Relaxed structures: Sn3GeSe4

In Sn3GeSe4, every Se atom was replaced by O, S or Te. Each began in the structure of Sn3GeSe4, and the atoms and the lattice relaxed within its symmetry.

Sn3GeO4 (Pm), relaxed in r2SCAN+rVV10 (our DFT code):
{"group": "Pm", "cell": {"a": 4.096, "b": 3.225, "c": 11.338, "beta": 90.58}, "sites": [["Ge", "1b", 0.4086, 0.5, 0.2571], ["O", "1a", 0.0267, 0, 0.8148], ["O", "1a", 0.6479, 0, 0.3119], ["O", "1b", 0.1835, 0.5, 0.4033], ["O", "1b", 0.5304, 0.5, 0.9212], ["Sn", "1a", 0.8177, 0, 0.9855], ["Sn", "1a", 0.9094, 0, 0.4734], ["Sn", "1b", 0.3107, 0.5, 0.7528]]}

Sn3GeO4 (Pm), relaxed in rVV10 (our DFT code):
{"group": "Pm", "cell": {"a": 4.033, "b": 3.348, "c": 11.348, "beta": 91.57}, "sites": [["Ge", "1b", 0.3606, 0.5, 0.2527], ["O", "1a", 0.0479, 0, 0.8111], ["O", "1a", 0.6215, 0, 0.3018], ["O", "1b", 0.1641, 0.5, 0.4083], ["O", "1b", 0.5567, 0.5, 0.9303], ["Sn", "1a", 0.866, 0, 0.9898], ["Sn", "1a", 0.871, 0, 0.4725], ["Sn", "1b", 0.3472, 0.5, 0.7535]]}

Sn3GeS4 (Pm), relaxed in rVV10 (our DFT code):
{"group": "Pm", "cell": {"a": 4.44, "b": 3.982, "c": 11.331, "beta": 90.08}, "sites": [["Ge", "1b", 0.2497, 0.5, 0.7584], ["S", "1a", 0.0774, 0, 0.2349], ["S", "1a", 0.6042, 0, 0.7416], ["S", "1b", 0.1374, 0.5, 0.5452], ["S", "1b", 0.5749, 0.5, 0.0306], ["Sn", "1a", 0.7369, 0, 0.5099], ["Sn", "1a", 0.9755, 0, 0.9975], ["Sn", "1b", 0.4789, 0.5, 0.2618]]}

Sn3GeS4 (Pm), relaxed in LDA (CP2K):
{"group": "Pm", "cell": {"a": 4.263, "b": 3.856, "c": 10.754, "beta": 90.15}, "sites": [["Ge", "1b", 0.2419, 0.5, 0.7647], ["S", "1a", 0.0808, 0, 0.2372], ["S", "1a", 0.5994, 0, 0.7448], ["S", "1b", 0.134, 0.5, 0.545], ["S", "1b", 0.5771, 0.5, 0.027], ["Sn", "1a", 0.7292, 0, 0.5054], ["Sn", "1a", 0.9838, 0, 0.9909], ["Sn", "1b", 0.4886, 0.5, 0.265]]}

Sn3GeTe4 (Pm), relaxed in r2SCAN+rVV10 (our DFT code):
{"group": "Pm", "cell": {"a": 4.772, "b": 4.338, "c": 12.087, "beta": 90.33}, "sites": [["Ge", "1b", 0.2169, 0.5, 0.7593], ["Sn", "1a", 0.0116, 0, 0.9995], ["Sn", "1a", 0.6979, 0, 0.5043], ["Sn", "1b", 0.5169, 0.5, 0.2662], ["Te", "1a", 0.0951, 0, 0.2435], ["Te", "1a", 0.5919, 0, 0.7452], ["Te", "1b", 0.1142, 0.5, 0.5362], ["Te", "1b", 0.5906, 0.5, 0.0257]]}

Sn3GeTe4 (Pm), relaxed in rVV10 (our DFT code):
{"group": "Pm", "cell": {"a": 4.747, "b": 4.482, "c": 12.447, "beta": 90.85}, "sites": [["Ge", "1b", 0.2306, 0.5, 0.7544], ["Sn", "1a", 0.7073, 0, 0.5085], ["Sn", "1a", 0.9976, 0, 0.0053], ["Sn", "1b", 0.5087, 0.5, 0.2612], ["Te", "1a", 0.0729, 0, 0.2485], ["Te", "1a", 0.6179, 0, 0.7487], ["Te", "1b", 0.1368, 0.5, 0.5318], ["Te", "1b", 0.5631, 0.5, 0.0217]]}

Sn3GeS4 (Pm), held on the lattice of Sn3GeSe4, relaxed in r2SCAN+rVV10 (our DFT code):
{"group": "Pm", "cell": {"a": 4.574, "b": 4.043, "c": 11.414, "beta": 90.16}, "sites": [["Ge", "1b", 0.2467, 0.5, 0.755], ["S", "1a", 0.1065, 0, 0.2277], ["S", "1a", 0.5769, 0, 0.7359], ["S", "1b", 0.1102, 0.5, 0.5512], ["S", "1b", 0.6038, 0.5, 0.0351], ["Sn", "1a", 0.7364, 0, 0.5159], ["Sn", "1a", 0.9755, 0, 0.0018], ["Sn", "1b", 0.4788, 0.5, 0.2574]]}

Sn3GeS4 (Pm), held on the lattice of Sn3GeSe4, relaxed in rVV10 (our DFT code):
{"group": "Pm", "cell": {"a": 4.558, "b": 4.174, "c": 11.738, "beta": 90.25}, "sites": [["Ge", "1b", 0.2558, 0.5, 0.7519], ["S", "1a", 0.0882, 0, 0.2304], ["S", "1a", 0.5951, 0, 0.737], ["S", "1b", 0.1283, 0.5, 0.5485], ["S", "1b", 0.5846, 0.5, 0.034], ["Sn", "1a", 0.7442, 0, 0.5175], ["Sn", "1a", 0.9671, 0, 0.0051], ["Sn", "1b", 0.4714, 0.5, 0.2555]]}
